Crystal record: Ag3NbSe4 (P-43m)

This crystal was derived from Cu3NbSe4 (P-43m) by replacing Cu by Ag.

Structure relaxed by PBE in the program VASP. Also run on that structure: the hybrid HSE06 (our DFT code). Relaxed separately: PBE+D3(BJ)-ATM (our DFT code).

The HSE06 k-mesh misses a band edge, which was reached by a step of 0.39 eV along the PBE bands.

Property | PBE | HSE06 | PBE+D3(BJ)-ATM
Band gap (eV) | 1.38 | 2.20 | 1.39
Formation energy (eV/atom) | −0.450 | n/a | −0.315
Volume per atom (Å³) | 30.55 | n/a | 28.36
Mean static permittivity | 6.0 | n/a | 6.4
Bulk modulus (GPa) | 21 | n/a | 25
Harmonic-mean electron mass (m_e) | 1.223 | n/a | 1.225
Harmonic-mean hole mass (m_e) | 0.67 | n/a | 0.62
Mean electronic permittivity | 5.58 | n/a | 6.08
Shear modulus (GPa) | 11 | n/a | 11
Highest TO phonon at Γ (cm⁻¹) | 274 | n/a | 273

In PBE the gap is indirect; the valence edge is mainly Se p and Ag d.

At 0 K, PBE finds no imaginary vibration at the zone centre.

The crystal is cubic (P-43m). Its primitive cell in POSCAR format:
Ag3NbSe4
1.0
6.2523 0 0
0 6.2523 0
0 0 6.2523
Ag Se Nb
3 4 1
Direct
0.5 0 0
0 0 0.5
0 0.5 0
0.23 0.23 0.23
0.77 0.77 0.23
0.77 0.23 0.77
0.23 0.77 0.77
0 0 0

Computing times, on virtual CPUs of a shared Intel Xeon (Granite Rapids) server
Method | k-points | One run
PBE (VASP) | 5×5×5 | not given
PBE+D3(BJ)-ATM (our DFT code) | 5×5×5 | 25 s on 1 CPU
HSE06 (our DFT code) | 3×3×3 | 86 s on 2 CPUs
One run is the wall time to compute the 8-atom cell from scratch, at fixed geometry with those k-points, plus any analysis of its bands, orbitals and charges, which differs between methods.